Tetragonal Na2O8IBr from first principles

This crystal was modelled from CsO4Br (I41/amd) by replacing 50% of the Br by I in an ordered pattern, then replacing Cs by Na.

How was it computed?
r2SCAN: meta-GGA DFT (VASP), gave the structure
HSE06: hybrid DFT (VASP), relaxed for itself

Computing times, on virtual CPUs of a shared Intel Xeon server
Method | k-points | One run
r2SCAN (VASP) | 5×5×5 | 4 min on 1 CPU
TPSS (VASP) | 5×5×5 | 4.5 min on 1 CPU
HSE06 (VASP) | 3×3×3 | 5.6 min on 8 CPUs
DD-r2SCANH (VASP) | 3×3×3 | 3.2 min on 12 CPUs
One run is the wall time to compute the 12-atom cell from scratch, at fixed geometry with those k-points, plus any analysis of its bands, orbitals and charges, which differs between methods. One run of DD-r2SCANH (VASP) leaves out the run for its permittivity. Semilocal runs correct the energies, forces and stresses of HSE06 (VASP) for a coarse k-mesh, and a single run's time leaves them out.

The cell's proportions changed by 25% as it relaxed. A machine-learned potential finds that this structure, once disturbed, distorts and gains at least 50 meV per atom. Spin-orbit coupling is left out of the properties listed below, though the crystal holds I. The formation energy's elemental references include the Br2 molecule and the I2 molecule. The HSE06 k-mesh is coarse, which can put its gap about 0.05 eV off.

Where are the atoms?
The crystal is tetragonal (I-4m2). Its primitive cell in extended XYZ format, in Å:
12
Lattice="0 -5.7555 0 -5.7555 0 0 2.8778 -2.8778 -5.6048" pbc="T T T"
O 0 -1.468 -0.984
O -2.878 -4.417 -1.877
O -1.539 -5.756 -3.728
O 1.409 -2.878 -4.621
O 0 -4.287 -0.984
O -2.878 -1.339 -1.877
O 1.539 -5.756 -3.728
O -1.409 -2.878 -4.621
I 0 0 0
Br -2.878 -5.756 -2.802
Na 0 -2.878 -2.802
Na -2.878 -2.878 0

What does the calculation predict?
Band gap (eV): r2SCAN gives 2.82, HSE06 gives 4.34
Formation energy (eV/atom): r2SCAN gives −0.514, HSE06 gives −0.394
Volume per atom (Å³): r2SCAN gives 15.47, HSE06 gives 16.08
Harmonic-mean electron mass (m_e): r2SCAN gives 0.687

In r2SCAN the gap is direct; the valence edge is mainly O p; the conduction edge is mainly O p. The hybrid DD-r2SCANH in the program VASP disagrees on the band gap, giving 6.66 eV. Local-orbital LDA in the program SIESTA disagrees on the band gap, giving 1.15 eV. M11-L in the program VASP has no result, as it failed a test of convergence.

What is known of its stability?
At 0 K, PBEsol in the program VASP finds it unstable, with imaginary vibration at the zone centre (down to 98i cm⁻¹).